Relaxed structures: MgZnBr4

In MgZnBr4, every Mg atom was replaced by Ca, Mn or Cd. Each began in the structure of MgZnBr4, and the atoms and the lattice relaxed within its symmetry.

MgZnBr4 (P2/m), relaxed in rev-vdW-DF2 (VASP):
{"group": "P2/m", "cell": {"a": 6.233, "b": 3.797, "c": 6.582, "beta": 90.1}, "sites": [["Br", "2m", 0.2392, 0, 0.6629], ["Br", "2n", 0.2426, 0.5, 0.1697], ["Mg", "1a", 0, 0, 0], ["Zn", "1f", 0, 0.5, 0.5]]}

CdZnBr4 (P2/m), held on the lattice of MgZnBr4, relaxed in rev-vdW-DF2 (VASP):
{"group": "P2/m", "cell": {"a": 6.233, "b": 3.797, "c": 6.582, "beta": 90.1}, "sites": [["Br", "2m", 0.2451, 0, 0.654], ["Br", "2n", 0.2578, 0.5, 0.1826], ["Cd", "1a", 0, 0, 0], ["Zn", "1f", 0, 0.5, 0.5]]}
